Computed properties of Ge5Si4C3 (Cm)

The starting structure is that of Si (P6_3/mmc), with 5/12 of the Si replaced by Ge and 1/4 of the Si replaced by C in one ordered arrangement.

How was it computed?
We optimised the atoms and lattice with plane-wave PBE in VASP, keeping the symmetry. For comparison we relaxed it with the machine-learned potential MACE-MPA-0.

Computing times, on virtual CPUs of a shared server
Method | k-points | One run
PBE (VASP) | 8×8×4 | not given
SCAN (GPAW) | 8×8×4 | 5.3 min on 8 CPUs
MACE-MPA-0 | n/a | under 1 s on 1 CPU
One run is the wall time to compute the 12-atom cell from scratch, at fixed geometry with those k-points, plus any analysis of its bands, orbitals and charges, which differs between methods.

The density of states is a broadened average over interpolated bands, and can be 20% or more from the value at the Fermi level itself. The formation energy's elemental references include diamond-cubic C.

Where are the atoms?
The crystal is monoclinic, Cm (No. 8), with a = 13.455 Å, b = 3.523 Å, c = 8.600 Å, β = 106.4°. Its sites are C 2a (0.1943, 0, 0.449), 2a (0.5405, 0, 0.140), 2a (0.7440, 0, 0.932); Si 2a (0.4701, 0, 0.911), 2a (0.4235, 0, 0.224), 2a (0.2575, 0, 0.047), 2a (0.8526, 0, 0.825); Ge 2a (0.0892, 0, 0.576), 2a (0.6036, 0, 0.772), 2a (0.7780, 0, 0.524), 2a (0.9182, 0, 0.397), 2a (0.1285, 0, 0.203).

What does the calculation predict?
Property | PBE | MACE-MPA-0
Formation energy (eV/atom) | 0.319 | 0.295
Volume per atom (Å³) | 16.29 | 15.90
Bulk modulus (GPa) | n/a | 102
Density of states within 0.4 eV of E_F (states/eV per atom) | 0.10 | n/a

It has no band gap in PBE.

What is known of its stability?
At 0 K, MACE-MPA-0 finds no imaginary vibration in a supercell of 48 atoms. In PBE it is unstable against its elements.